Relaxed structures: In3GaSe4

In In3GaSe4, one Ga atom in 4 was replaced by Si, Zn or Sn. All runs used one cell of 32 atoms, in which the atoms and the lattice relaxed.

Si substituting for Ga in In3GaSe4 (P3m1), 1 in 4, spin-polarized, relaxed in PBE+D3(BJ):
{"group": "P3m1", "cell": {"a": 7.95, "c": 16.556}, "sites": [["Ga", "3d", 0.011, 0.5055, 0.8344], ["In", "1a", 0, 0, 0.6784], ["In", "1b", "1/3", "2/3", 0.163], ["In", "1b", "1/3", "2/3", 0.3319], ["In", "3d", 0.0072, 0.5036, 0.6757], ["In", "3d", 0.3329, 0.1664, 0.1645], ["In", "3d", 0.3334, 0.1667, 0.3329], ["Se", "1a", 0, 0, 0.0845], ["Se", "1a", 0, 0, 0.4124], ["Se", "1b", "1/3", "2/3", 0.5911], ["Se", "1b", "1/3", "2/3", 0.9053], ["Se", "3d", 0.0007, 0.5003, 0.4123], ["Se", "3d", 0.3159, 0.1579, 0.8962], ["Se", "3d", 0.3317, 0.1659, 0.5991], ["Se", "3d", 0.5008, 0.0017, 0.0839], ["Si", "1a", 0, 0, 0.8367]]}

Zn substituting for Ga in In3GaSe4 (P3m1), 1 in 4, spin-polarized, relaxed in PBE+D3(BJ):
{"group": "P3m1", "cell": {"a": 7.954, "c": 16.418}, "sites": [["Ga", "3d", 0.503, 0.006, 0.8347], ["In", "1a", 0, 0, 0.6826], ["In", "1b", "1/3", "2/3", 0.1635], ["In", "1b", "1/3", "2/3", 0.3337], ["In", "3d", 0.3336, 0.1668, 0.1632], ["In", "3d", 0.3336, 0.1668, 0.3331], ["In", "3d", 0.5017, 0.0034, 0.6744], ["Se", "1a", 0, 0, 0.0835], ["Se", "1a", 0, 0, 0.4127], ["Se", "1b", "1/3", "2/3", 0.597], ["Se", "1b", "1/3", "2/3", 0.8961], ["Se", "3d", 0.0003, 0.5001, 0.0834], ["Se", "3d", 0.3295, 0.1648, 0.5955], ["Se", "3d", 0.337, 0.1685, 0.8989], ["Se", "3d", 0.5002, 0.0004, 0.4132], ["Zn", "1a", 0, 0, 0.8418]]}

Sn substituting for Ga in In3GaSe4 (P3m1), 1 in 4, spin-polarized, relaxed in PBE+D3(BJ):
{"group": "P3m1", "cell": {"a": 8.004, "c": 16.646}, "sites": [["Ga", "3d", 0.5006, 0.0012, 0.8333], ["In", "1a", 0, 0, 0.6643], ["In", "1b", "1/3", "2/3", 0.1658], ["In", "1b", "1/3", "2/3", 0.3334], ["In", "3d", 0.3334, 0.1667, 0.3327], ["In", "3d", 0.3338, 0.1669, 0.1649], ["In", "3d", 0.5006, 0.0011, 0.6752], ["Se", "1a", 0, 0, 0.0863], ["Se", "1a", 0, 0, 0.411], ["Se", "1b", "1/3", "2/3", 0.5978], ["Se", "1b", "1/3", "2/3", 0.8972], ["Se", "3d", 0.0011, 0.5005, 0.0866], ["Se", "3d", 0.3408, 0.1704, 0.5934], ["Se", "3d", 0.3591, 0.1796, 0.9045], ["Se", "3d", 0.5002, 0.0005, 0.4113], ["Sn", "1a", 0, 0, 0.8391]]}
